Relaxed structures: Ga2SeS

In Ga2SeS, every Ga atom was replaced by Al or In. Each began in the structure of Ga2SeS, and the atoms and the lattice relaxed within its symmetry.

Ga2SeS (P21/m), relaxed in r2SCAN+D3(BJ) (VASP):
{"group": "P2_1/m", "cell": {"a": 6.36, "b": 3.676, "c": 8.196, "beta": 105.44}, "sites": [["Ga", "2e", 0.2043, 0.25, 0.3477], ["Ga", "2e", 0.309, 0.25, 0.6547], ["S", "2e", 0.4851, 0.25, 0.213], ["Se", "2e", 0.0194, 0.25, 0.8008]]}

Ga2SeS (P21/m), relaxed in LDA (GPAW):
{"group": "P2_1/m", "cell": {"a": 6.32, "b": 3.652, "c": 8.035, "beta": 105.65}, "sites": [["Ga", "2e", 0.2034, 0.25, 0.3458], ["Ga", "2e", 0.3094, 0.25, 0.6573], ["S", "2e", 0.4824, 0.25, 0.2053], ["Se", "2e", 0.0216, 0.25, 0.808]]}

Al2SeS (P21/m), relaxed in r2SCAN+D3(BJ) (VASP):
{"group": "P2_1/m", "cell": {"a": 6.331, "b": 3.658, "c": 8.353, "beta": 105.02}, "sites": [["Al", "2e", 0.2055, 0.25, 0.3431], ["Al", "2e", 0.3132, 0.25, 0.6613], ["S", "2e", 0.4853, 0.25, 0.2117], ["Se", "2e", 0.0183, 0.25, 0.7995]]}

Al2SeS (P21/m), relaxed in rev-vdW-DF2 (VASP):
{"group": "P2_1/m", "cell": {"a": 6.367, "b": 3.679, "c": 8.336, "beta": 105.15}, "sites": [["Al", "2e", 0.2056, 0.25, 0.3425], ["Al", "2e", 0.314, 0.25, 0.6626], ["S", "2e", 0.4835, 0.25, 0.2072], ["Se", "2e", 0.0197, 0.25, 0.8041]]}

Al2SeS (P21/m), relaxed in LDA (GPAW):
{"group": "P2_1/m", "cell": {"a": 6.268, "b": 3.623, "c": 8.211, "beta": 105.13}, "sites": [["Al", "2e", 0.2055, 0.25, 0.3414], ["Al", "2e", 0.3143, 0.25, 0.6639], ["S", "2e", 0.4825, 0.25, 0.2035], ["Se", "2e", 0.0204, 0.25, 0.8068]]}

In2SeS (P21/m), relaxed in r2SCAN+D3(BJ) (VASP):
{"group": "P2_1/m", "cell": {"a": 6.842, "b": 3.952, "c": 8.657, "beta": 105.66}, "sites": [["In", "2e", 0.1991, 0.25, 0.3352], ["In", "2e", 0.3128, 0.25, 0.6697], ["S", "2e", 0.4784, 0.25, 0.1939], ["Se", "2e", 0.0249, 0.25, 0.8195]]}

In2SeS (P21/m), relaxed in rev-vdW-DF2 (VASP):
{"group": "P2_1/m", "cell": {"a": 6.893, "b": 3.98, "c": 8.633, "beta": 105.79}, "sites": [["In", "2e", 0.1991, 0.25, 0.3345], ["In", "2e", 0.3138, 0.25, 0.6722], ["S", "2e", 0.4763, 0.25, 0.189], ["Se", "2e", 0.0259, 0.25, 0.8243]]}

In2SeS (P21/m), relaxed in LDA (GPAW):
{"group": "P2_1/m", "cell": {"a": 6.74, "b": 3.892, "c": 8.415, "beta": 105.9}, "sites": [["In", "2e", 0.1986, 0.25, 0.3339], ["In", "2e", 0.3137, 0.25, 0.6719], ["S", "2e", 0.4755, 0.25, 0.1869], ["Se", "2e", 0.0272, 0.25, 0.8266]]}

Al2SeS (P21/m), held on the lattice of Ga2SeS, relaxed in r2SCAN+D3(BJ) (VASP):
{"group": "P2_1/m", "cell": {"a": 6.36, "b": 3.677, "c": 8.2, "beta": 105.42}, "sites": [["Al", "2e", 0.2064, 0.25, 0.341], ["Al", "2e", 0.3155, 0.25, 0.6646], ["S", "2e", 0.4836, 0.25, 0.2064], ["Se", "2e", 0.0189, 0.25, 0.8015]]}

Al2SeS (P21/m), held on the lattice of Ga2SeS, relaxed in rev-vdW-DF2 (VASP):
{"group": "P2_1/m", "cell": {"a": 6.416, "b": 3.708, "c": 8.189, "beta": 105.64}, "sites": [["Al", "2e", 0.2064, 0.25, 0.3405], ["Al", "2e", 0.3164, 0.25, 0.6659], ["S", "2e", 0.4817, 0.25, 0.2026], ["Se", "2e", 0.0203, 0.25, 0.8055]]}

Al2SeS (P21/m), held on the lattice of Ga2SeS, relaxed in LDA (GPAW):
{"group": "P2_1/m", "cell": {"a": 6.32, "b": 3.652, "c": 8.036, "beta": 105.65}, "sites": [["Al", "2e", 0.2072, 0.25, 0.3392], ["Al", "2e", 0.3177, 0.25, 0.6681], ["S", "2e", 0.4802, 0.25, 0.1969], ["Se", "2e", 0.0208, 0.25, 0.8082]]}
